Relaxed structures: MnTe

In MnTe, every Mn atom was replaced by Mg, Cr, Co or Zn. Each began in the structure of MnTe, and the atoms and the lattice relaxed within its symmetry.

MnTe (I-4m2), spin-polarized, relaxed in r2SCAN (our DFT code):
{"group": "I-4m2", "cell": {"a": 4.488, "c": 6.242}, "sites": [["Mn", "2a", 0, 0, 0], ["Te", "2c", 0, 0.5, 0.25]]}

MnTe (I-4m2), spin-polarized, relaxed in optB86b-vdW (VASP):
{"group": "I-4m2", "cell": {"a": 4.416, "c": 6.085}, "sites": [["Mn", "2a", 0, 0, 0], ["Te", "2c", 0, 0.5, 0.25]]}

MgTe (F-43m), relaxed in optB86b-vdW (VASP):
{"group": "F-43m", "cell": {"a": 6.464}, "sites": [["Mg", "4a", 0, 0, 0], ["Te", "4c", 0.25, 0.25, 0.25]]}

CrTe (I-4m2), spin-polarized, not the ground state, relaxed in r2SCAN (our DFT code):
{"group": "I-4m2", "cell": {"a": 5.023, "c": 4.337}, "sites": [["Cr", "2a", 0, 0, 0], ["Te", "2c", 0, 0.5, 0.25]]}

CrTe (I-4m2), spin-polarized, not the ground state, relaxed in optB86b-vdW (VASP):
{"group": "I-4m2", "cell": {"a": 4.976, "c": 4.175}, "sites": [["Cr", "2a", 0, 0, 0], ["Te", "2c", 0, 0.5, 0.25]]}

CoTe (I-4m2), unstable to distortion according to a learned potential, relaxed in r2SCAN (our DFT code):
{"group": "I-4m2", "cell": {"a": 3.969, "c": 5.641}, "sites": [["Co", "2a", 0, 0, 0], ["Te", "2c", 0, 0.5, 0.25]]}

CoTe (started in I-4m2), unstable to distortion according to a learned potential, relaxed in PBEsol (our DFT code):
{"group": "F-43m", "cell": {"a": 5.574}, "sites": [["Co", "4a", 0, 0, 0], ["Te", "4d", 0.25, 0.25, 0.75]]}

CoTe (I-4m2), unstable to distortion according to a learned potential, relaxed in optB86b-vdW (VASP):
{"group": "I-4m2", "cell": {"a": 3.973, "c": 5.641}, "sites": [["Co", "2a", 0, 0, 0], ["Te", "2c", 0, 0.5, 0.25]]}

ZnTe (F-43m), relaxed in r2SCAN (our DFT code):
{"group": "F-43m", "cell": {"a": 6.114}, "sites": [["Te", "4c", 0.25, 0.25, 0.25], ["Zn", "4a", 0, 0, 0]]}

ZnTe (started in F-43m), relaxed in optB86b-vdW (VASP):
{"group": "I-4m2", "cell": {"a": 4.335, "c": 6.127}, "sites": [["Te", "2c", 0, 0.5, 0.25], ["Zn", "2a", 0, 0, 0]]}

MgTe (I-4m2), held on the lattice of MnTe, relaxed in r2SCAN (our DFT code):
{"group": "I-4m2", "cell": {"a": 4.486, "c": 6.247}, "sites": [["Mg", "2a", 0, 0, 0], ["Te", "2c", 0, 0.5, 0.25]]}

MgTe (I-4m2), held on the lattice of MnTe, relaxed in PBEsol (our DFT code):
{"group": "I-4m2", "cell": {"a": 4.39, "c": 5.999}, "sites": [["Mg", "2a", 0, 0, 0], ["Te", "2c", 0, 0.5, 0.25]]}

MgTe (I-4m2), held on the lattice of MnTe, relaxed in optB86b-vdW (VASP):
{"group": "I-4m2", "cell": {"a": 4.42, "c": 6.071}, "sites": [["Mg", "2a", 0, 0, 0], ["Te", "2c", 0, 0.5, 0.25]]}
